Relaxed structures: Sr6GeN2

Films of Sr6GeN2 with (010) faces were cut to different thicknesses. Each has the bulk's composition, and bare surfaces. Indices refer to the conventional cell of the ordered crystal (C2/m). The in-plane lattice was held at the bulk's, and all atoms relaxed.

Sr6GeN2 (C2/m), relaxed in r2SCAN+D3(BJ):
{"group": "C2/m", "cell": {"a": 13.388, "b": 5.302, "c": 9.36, "beta": 122.58}, "sites": [["Ge", "2a", 0, 0, 0], ["N", "4i", 0.1781, 0, 0.5833], ["Sr", "4i", 0.0248, 0, 0.6858], ["Sr", "4i", 0.1606, 0.5, 0.1059], ["Sr", "4i", 0.2126, 0.5, 0.5827]]}

The (010) surface of Sr6GeN2 (C2/m), 5.3 Å film, relaxed in r2SCAN:
18
Lattice="11.567 0.0011 0 -1.801 9.2401 0 0 0 15.6371" pbc="T T F"
Sr 2.094 0.054 5.938
Sr 7.672 9.187 5.938
Sr 7.817 3.348 6.418
Sr 1.949 5.893 6.418
N 7.546 0.858 7.062
N 2.22 8.383 7.062
Sr 5.083 1.454 7.447
Ge 4.883 4.621 7.379
Sr 4.683 7.787 7.447
Sr -0.2 3.167 8.19
Sr 9.966 6.075 8.19
Ge 0 0 8.258
N 8.904 3.764 8.575
N 0.862 5.477 8.575
Sr 8.633 1.273 9.22
Sr 1.133 7.968 9.22
Sr 2.789 4.566 9.699
Sr 6.977 4.675 9.699

The (010) surface of Sr6GeN2 (C2/m), 5.3 Å film, relaxed in PBEsol:
18
Lattice="11.4432 -0.0001 0 -1.7826 9.125 0 0 0 15.6371" pbc="T T F"
Sr 2.079 0.099 5.996
Sr 7.582 9.026 5.996
Sr 7.727 3.273 6.401
Sr 1.934 5.852 6.401
N 7.469 0.84 7.108
N 2.192 8.285 7.108
Ge 4.83 4.562 7.341
Sr 5.029 1.437 7.526
Sr 4.631 7.688 7.526
Sr -0.199 3.125 8.111
Sr 9.86 6 8.111
Ge 0 0 8.297
N 8.805 3.723 8.529
N 0.856 5.402 8.529
Sr 8.547 1.289 9.236
Sr 1.114 7.836 9.236
Sr 2.752 4.464 9.641
Sr 6.909 4.661 9.641

The (010) surface of Sr6GeN2 (C2/m), 5.3 Å film, relaxed in r2SCAN+D3(BJ):
18
Lattice="11.4838 0.0227 0 -1.7708 9.1906 0 0 0 15.6371" pbc="T T F"
Sr 2.07 0.05 5.915
Sr 7.643 9.163 5.915
Sr 7.77 3.363 6.423
Sr 1.943 5.851 6.423
N 7.496 0.872 7.046
N 2.217 8.341 7.046
Sr 5.039 1.46 7.428
Ge 4.857 4.607 7.389
Sr 4.674 7.753 7.428
Ge 0 0 8.249
Sr -0.182 3.146 8.209
Sr 9.895 6.067 8.209
N 8.845 3.757 8.591
N 0.869 5.456 8.591
Sr 8.57 1.267 9.215
Sr 1.143 7.947 9.215
Sr 2.787 4.556 9.722
Sr 6.926 4.657 9.722

The (010) surface of Sr6GeN2 (C2/m), 7.9 Å film, relaxed in r2SCAN:
27
Lattice="11.567 0.0011 0 -1.801 9.2401 0 0 0 18.2742" pbc="T T F"
Sr 5.133 1.506 6.027
Sr 4.633 7.735 6.027
Sr 8.114 3.577 6.538
Sr 1.652 5.664 6.538
Sr 9.63 0.011 6.606
N 7.445 0.994 6.646
N 2.321 8.247 6.646
Sr 0.136 9.231 6.606
Ge 4.883 4.621 6.666
Ge 0 0 9.137
Sr 7.268 1.568 9.137
Sr -0.504 3.084 9.137
Sr 3.178 3.726 9.137
N 8.629 3.895 9.137
N 1.137 5.346 9.137
Sr 6.588 5.515 9.137
Sr 10.27 6.157 9.137
Sr 2.498 7.673 9.137
N 7.445 0.994 11.629
Ge 4.883 4.621 11.609
N 2.321 8.247 11.629
Sr 9.63 0.011 11.668
Sr 8.114 3.577 11.736
Sr 1.652 5.664 11.736
Sr 0.136 9.231 11.668
Sr 5.133 1.506 12.247
Sr 4.633 7.735 12.247

The (010) surface of Sr6GeN2 (C2/m), 7.9 Å film, relaxed in PBEsol:
27
Lattice="11.4432 -0.0001 0 -1.7826 9.125 0 0 0 18.2742" pbc="T T F"
Sr 5.07 1.486 6.036
Sr 4.591 7.639 6.036
Sr 8.025 3.542 6.579
Sr 1.636 5.583 6.579
Sr 9.511 0.016 6.659
N 7.353 1.003 6.672
Ge 4.83 4.562 6.708
N 2.308 8.122 6.672
Sr 0.149 9.109 6.659
Ge 0 0 9.137
Sr 7.115 1.578 9.137
Sr -0.512 3.041 9.137
Sr 3.149 3.622 9.137
N 8.526 3.87 9.137
N 1.135 5.255 9.137
Sr 6.512 5.503 9.137
Sr 10.173 6.084 9.137
Sr 2.546 7.547 9.137
Sr 9.511 0.016 11.615
N 7.353 1.003 11.602
Ge 4.83 4.562 11.567
N 2.308 8.122 11.602
Sr 0.149 9.109 11.615
Sr 8.025 3.542 11.696
Sr 1.636 5.583 11.696
Sr 5.07 1.486 12.239
Sr 4.591 7.639 12.239

The (010) surface of Sr6GeN2 (C2/m), 7.9 Å film, relaxed in r2SCAN+D3(BJ):
27
Lattice="11.4838 0.0227 0 -1.7708 9.1906 0 0 0 18.2742" pbc="T T F"
Sr 5.093 1.512 6.021
Sr 4.62 7.701 6.021
Sr 8.072 3.577 6.54
Sr 1.641 5.636 6.54
Sr 1.908 0.013 6.601
N 7.397 0.995 6.648
N 2.316 8.218 6.648
Sr 7.805 9.2 6.601
Ge 4.857 4.607 6.675
Ge 0 0 9.137
Sr 7.221 1.57 9.137
Sr -0.488 3.066 9.137
Sr 3.163 3.702 9.137
N 8.574 3.891 9.137
N 1.139 5.322 9.137
Sr 6.55 5.512 9.137
Sr 10.201 6.147 9.137
Sr 2.492 7.644 9.137
N 7.397 0.995 11.626
Ge 4.857 4.607 11.6
N 2.316 8.218 11.626
Sr 1.908 0.013 11.673
Sr 8.072 3.577 11.734
Sr 1.641 5.636 11.734
Sr 7.805 9.2 11.673
Sr 5.093 1.512 12.253
Sr 4.62 7.701 12.253

The (010) surface of Sr6GeN2 (C2/m), 10.5 Å film, relaxed in r2SCAN+D3(BJ):
36
Lattice="11.4838 0.0227 0 -1.7708 9.1906 0 0 0 20.9114" pbc="T T F"
Sr 1.871 0.055 6.33
Sr 7.842 9.158 6.33
Sr 5.077 1.499 6.402
Sr 4.636 7.715 6.402
Sr 8.013 3.493 6.494
Sr 1.7 5.721 6.494
N 7.467 0.939 6.712
N 2.247 8.275 6.712
Ge 4.857 4.607 6.794
Sr -0.357 3.094 8.792
Sr 10.07 6.119 8.792
Ge 0 0 8.903
N 8.693 3.789 8.959
N 1.02 5.424 8.959
Sr 7.713 1.278 9.18
Sr 2.001 7.935 9.18
Sr 3.129 4.013 9.316
Sr 6.585 5.2 9.316
Sr 1.728 0.593 11.595
Sr 7.985 8.62 11.595
Sr 8.628 3.351 11.731
Sr 1.085 5.862 11.731
N 7.647 0.84 11.952
Ge 4.857 4.607 12.008
N 2.066 8.373 11.952
Sr 5.214 1.513 12.12
Sr 4.499 7.701 12.12
Ge 0 0 14.117
N 8.874 3.691 14.199
N 0.839 5.522 14.199
Sr 8.327 1.137 14.418
Sr 1.386 8.077 14.418
Sr -0.22 3.108 14.51
Sr 9.933 6.105 14.51
Sr 2.985 4.551 14.581
Sr 6.728 4.662 14.581
